Relaxed structures: NbRu3

Biaxial strain was applied to NbRu3 in the (111) plane. Positive strain is tensile. The atoms and the rest of the lattice relaxed, so that the only stress is the imposed one.

NbRu3 (Pm-3m), relaxed in optB88-vdW (VASP):
{"group": "Pm-3m", "cell": {"a": 3.899}, "sites": [["Nb", "1a", 0, 0, 0], ["Ru", "3c", 0, 0.5, 0.5]]}

NbRu3 (Pm-3m), relaxed in rMS-RPBEl (VASP):
{"group": "Pm-3m", "cell": {"a": 3.868}, "sites": [["Nb", "1a", 0, 0, 0], ["Ru", "3c", 0, 0.5, 0.5]]}

NbRu3 (Pm-3m), relaxed in r2SCAN+rVV10 (VASP):
{"group": "Pm-3m", "cell": {"a": 3.875}, "sites": [["Nb", "1a", 0, 0, 0], ["Ru", "3c", 0, 0.5, 0.5]]}

NbRu3 (Pm-3m), -0.8% biaxial strain in the (111) plane, relaxed in r2SCAN (our DFT code):
{"group": "R-3m", "cell": {"a": 5.431, "c": 6.739}, "sites": [["Nb", "3a", 0, 0, 0], ["Ru", "9e", 0, 0.5, 0]]}

NbRu3 (Pm-3m), -0.8% biaxial strain in the (111) plane, relaxed in PBEsol (our DFT code):
{"group": "R-3m", "cell": {"a": 5.403, "c": 6.704}, "sites": [["Nb", "3a", 0, 0, 0], ["Ru", "9e", 0, 0.5, 0]]}

NbRu3 (Pm-3m), -0.8% biaxial strain in the (111) plane, relaxed in rMS-RPBEl (VASP):
{"group": "R-3m", "cell": {"a": 5.427, "c": 6.733}, "sites": [["Nb", "3a", 0, 0, 0], ["Ru", "9e", 0, 0.5, 0]]}

NbRu3 (Pm-3m), -0.8% biaxial strain in the (111) plane, relaxed in r2SCAN+rVV10 (VASP):
{"group": "R-3m", "cell": {"a": 5.436, "c": 6.746}, "sites": [["Nb", "3a", 0, 0, 0], ["Ru", "9e", 0, 0.5, 0]]}

NbRu3 (Pm-3m), -0.8% biaxial strain in the (111) plane, relaxed in HSE06 (our DFT code):
{"group": "R-3m", "cell": {"a": 5.399, "c": 6.698}, "sites": [["Nb", "3a", 0, 0, 0], ["Ru", "9e", 0, 0.5, 0]]}

NbRu3 (Pm-3m), -1.6% biaxial strain in the (111) plane, relaxed in r2SCAN (our DFT code):
{"group": "R-3m", "cell": {"a": 5.388, "c": 6.775}, "sites": [["Nb", "3a", 0, 0, 0], ["Ru", "9e", 0, 0.5, 0]]}

NbRu3 (Pm-3m), -1.6% biaxial strain in the (111) plane, relaxed in PBEsol (our DFT code):
{"group": "R-3m", "cell": {"a": 5.36, "c": 6.738}, "sites": [["Nb", "3a", 0, 0, 0], ["Ru", "9e", 0, 0.5, 0]]}

NbRu3 (Pm-3m), -1.6% biaxial strain in the (111) plane, relaxed in rMS-RPBEl (VASP):
{"group": "R-3m", "cell": {"a": 5.383, "c": 6.768}, "sites": [["Nb", "3a", 0, 0, 0], ["Ru", "9e", 0, 0.5, 0]]}

NbRu3 (Pm-3m), -1.6% biaxial strain in the (111) plane, relaxed in r2SCAN+rVV10 (VASP):
{"group": "R-3m", "cell": {"a": 5.392, "c": 6.783}, "sites": [["Nb", "3a", 0, 0, 0], ["Ru", "9e", 0, 0.5, 0]]}

NbRu3 (Pm-3m), -1.6% biaxial strain in the (111) plane, relaxed in HSE06 (our DFT code):
{"group": "R-3m", "cell": {"a": 5.355, "c": 6.73}, "sites": [["Nb", "3a", 0, 0, 0], ["Ru", "9e", 0, 0.5, 0]]}

NbRu3 (Pm-3m), -2.4% biaxial strain in the (111) plane, relaxed in r2SCAN (our DFT code):
{"group": "R-3m", "cell": {"a": 5.344, "c": 6.812}, "sites": [["Nb", "3a", 0, 0, 0], ["Ru", "9e", 0, 0.5, 0]]}

NbRu3 (Pm-3m), -2.4% biaxial strain in the (111) plane, relaxed in PBEsol (our DFT code):
{"group": "R-3m", "cell": {"a": 5.316, "c": 6.775}, "sites": [["Nb", "3a", 0, 0, 0], ["Ru", "9e", 0, 0.5, 0]]}

NbRu3 (Pm-3m), -2.4% biaxial strain in the (111) plane, relaxed in optB88-vdW (VASP):
{"group": "R-3m", "cell": {"a": 5.382, "c": 6.86}, "sites": [["Nb", "3a", 0, 0, 0], ["Ru", "9e", 0, 0.5, 0]]}

NbRu3 (Pm-3m), -2.4% biaxial strain in the (111) plane, relaxed in rMS-RPBEl (VASP):
{"group": "R-3m", "cell": {"a": 5.339, "c": 6.802}, "sites": [["Nb", "3a", 0, 0, 0], ["Ru", "9e", 0, 0.5, 0]]}

NbRu3 (Pm-3m), -2.4% biaxial strain in the (111) plane, relaxed in r2SCAN+rVV10 (VASP):
{"group": "R-3m", "cell": {"a": 5.348, "c": 6.82}, "sites": [["Nb", "3a", 0, 0, 0], ["Ru", "9e", 0, 0.5, 0]]}

NbRu3 (Pm-3m), -2.4% biaxial strain in the (111) plane, relaxed in HSE06 (our DFT code):
{"group": "R-3m", "cell": {"a": 5.312, "c": 6.763}, "sites": [["Nb", "3a", 0, 0, 0], ["Ru", "9e", 0, 0.5, 0]]}

NbRu3 (Pm-3m), -2.4% biaxial strain in the (111) plane, relaxed in LDA (SIESTA):
{"group": "R-3m", "cell": {"a": 5.294, "c": 6.746}, "sites": [["Nb", "3a", 0, 0, 0], ["Ru", "9e", 0, 0.5, 0]]}

NbRu3 (Pm-3m), -2.4% biaxial strain in the (111) plane, other dimensions held, relaxed in r2SCAN (our DFT code):
{"group": "R-3m", "cell": {"a": 5.344, "c": 6.706}, "sites": [["Nb", "3a", 0, 0, 0], ["Ru", "9e", 0, 0.5, 0]]}

NbRu3 (Pm-3m), -2.4% biaxial strain in the (111) plane, other dimensions held, relaxed in PBEsol (our DFT code):
{"group": "R-3m", "cell": {"a": 5.316, "c": 6.671}, "sites": [["Nb", "3a", 0, 0, 0], ["Ru", "9e", 0, 0.5, 0]]}

NbRu3 (Pm-3m), -2.4% biaxial strain in the (111) plane, other dimensions held, relaxed in rMS-RPBEl (VASP):
{"group": "R-3m", "cell": {"a": 5.339, "c": 6.7}, "sites": [["Nb", "3a", 0, 0, 0], ["Ru", "9e", 0, 0.5, 0]]}

NbRu3 (Pm-3m), -2.4% biaxial strain in the (111) plane, other dimensions held, relaxed in r2SCAN+rVV10 (VASP):
{"group": "R-3m", "cell": {"a": 5.348, "c": 6.712}, "sites": [["Nb", "3a", 0, 0, 0], ["Ru", "9e", 0, 0.5, 0]]}

NbRu3 (Pm-3m), -2.4% biaxial strain in the (111) plane, other dimensions held, relaxed in HSE06 (our DFT code):
{"group": "R-3m", "cell": {"a": 5.312, "c": 6.665}, "sites": [["Nb", "3a", 0, 0, 0], ["Ru", "9e", 0, 0.5, 0]]}
